Monoclinic Cd2Hg2Se3Te from first principles

The starting structure is that of CdSe (P6_3mc), with 1/2 of the Cd replaced by Hg and 1/4 of the Se replaced by Te in one ordered arrangement.

We optimised the atoms and lattice with plane-wave PBEsol, keeping the symmetry. For comparison we relaxed it with the machine-learned potential MACE-MPA-0.

Computing times, on virtual CPUs of a shared Intel Xeon (Granite Rapids) server
Method | k-points | One run
PBEsol | 4×6×4 | 2.7 min on 1 CPU
r2SCAN | 4×6×4 | 3.6 min on 1 CPU
MACE-MPA-0 | n/a | under 1 s on 1 CPU
One run is the wall time to compute the 8-atom cell from scratch, at fixed geometry with those k-points, plus any analysis of its bands, orbitals and charges, which differs between methods.

Property | Method and value
Formation energy (eV/atom) | PBEsol gives −0.348, MACE-MPA-0 gives −0.402
Volume per atom (Å³) | PBEsol gives 29.89, MACE-MPA-0 gives 32.16
Bulk modulus (GPa) | MACE-MPA-0 gives 38
Highest TO phonon at Γ (cm⁻¹) | PBEsol gives 179, MACE-MPA-0 gives 156

It has no band gap in PBEsol. The force field Stillinger-Weber disagrees on the highest TO phonon at Γ, giving 245 cm⁻¹.

At 0 K, PBEsol finds no imaginary vibration at the zone centre.

The crystal is monoclinic (Pm). Its primitive cell in POSCAR format:
Cd2Hg2Se3Te
1.0
7.1709 -0.0001 0
0 0 -4.3886
-0.002 7.5972 0
Se Cd Te Hg
3 2 1 2
Direct
0.119 0.5 0.1729
0.1222 0 0.6625
0.6242 0 0.3301
0.023 0.5 0.8353
0.995 0 0.3335
0.6306 0.5 0.8351
0.4903 0.5 0.1767
0.4924 0 0.6539